Relaxed structures: Pd4Ni5

Films of Pd4Ni5 were cut with (100) or (110) faces. Each has the bulk's composition, and bare surfaces. Indices refer to the conventional cell of the ordered crystal (I4/mmm). On the cubic axes of the simpler crystal in which Ni and Pd aren't told apart, (100) is of the type {110} and (110) is of the type {100}. The in-plane lattice was held at the bulk's, and all atoms relaxed.

The (100) surface of Pd4Ni5 (I4/mmm), 7.8 Å film, spin-polarized, relaxed in PBEsol:
18
Lattice="7.7541 0 0 0 3.7047 0 0 0 19.6513" pbc="T T F"
Pd 0 0 6.513
Ni 2.703 0 6.827
Ni 5.051 0 6.827
Ni 3.877 1.852 7.844
Pd 1.376 1.852 7.854
Pd 6.378 1.852 7.854
Ni 2.621 0 9.163
Ni 5.133 0 9.163
Pd 0 0 9.257
Pd 3.877 1.852 10.395
Ni 1.256 1.852 10.488
Ni 6.498 1.852 10.488
Ni 0 0 11.807
Pd 2.501 0 11.797
Pd 5.253 0 11.797
Ni 1.174 1.852 12.824
Ni 6.58 1.852 12.824
Pd 3.877 1.852 13.138

The (100) surface of Pd4Ni5 (I4/mmm), 7.8 Å film, spin-polarized, relaxed in r2SCAN:
18
Lattice="7.8143 0 0 0 3.7274 0 0 0 19.6513" pbc="T T F"
Pd 0 0 6.49
Ni 2.718 0 6.797
Ni 5.096 0 6.797
Pd 1.393 1.864 7.848
Ni 3.907 1.864 7.819
Pd 6.422 1.864 7.848
Ni 2.635 0 9.133
Ni 5.179 0 9.133
Pd 0 0 9.268
Pd 3.907 1.864 10.383
Ni 1.272 1.864 10.518
Ni 6.542 1.864 10.518
Ni 0 0 11.832
Pd 2.515 0 11.804
Pd 5.3 0 11.804
Ni 1.189 1.864 12.854
Ni 6.626 1.864 12.854
Pd 3.907 1.864 13.161

The (110) surface of Pd4Ni5 (I4/mmm), 11.0 Å film, spin-polarized, relaxed in PBEsol:
18
Lattice="3.7047 0 0 -1.8523 5.483 0 0 0 22.0108" pbc="T T F"
Pd 1.852 1.744 6.477
Pd 0 3.739 6.477
Ni 0 0 6.706
Ni 0 1.82 8.249
Ni 1.852 3.663 8.249
Ni 1.852 0 8.26
Ni 0 0 9.993
Pd 1.852 1.752 10.031
Pd 0 3.731 10.031
Ni 1.852 0 12.018
Pd 0 1.752 11.98
Pd 1.852 3.731 11.98
Ni 0 0 13.751
Ni 1.852 1.82 13.762
Ni 0 3.663 13.762
Ni 1.852 0 15.305
Pd 0 1.744 15.534
Pd 1.852 3.739 15.534

The (110) surface of Pd4Ni5 (I4/mmm), 11.0 Å film, spin-polarized, relaxed in r2SCAN:
18
Lattice="3.7274 0 0 -1.8637 5.5255 0 0 0 22.0108" pbc="T T F"
Pd 1.864 1.739 6.43
Pd 0 3.786 6.43
Ni 0 0 6.739
Ni 1.864 0 8.234
Ni 0 1.849 8.223
Ni 1.864 3.677 8.223
Ni 0 0 9.997
Pd 1.864 1.762 10.016
Pd 0 3.763 10.016
Ni 1.864 0 12.014
Pd 0 1.762 11.995
Pd 1.864 3.763 11.995
Ni 0 0 13.777
Ni 1.864 1.849 13.788
Ni 0 3.677 13.788
Ni 1.864 0 15.272
Pd 0 1.739 15.581
Pd 1.864 3.786 15.581
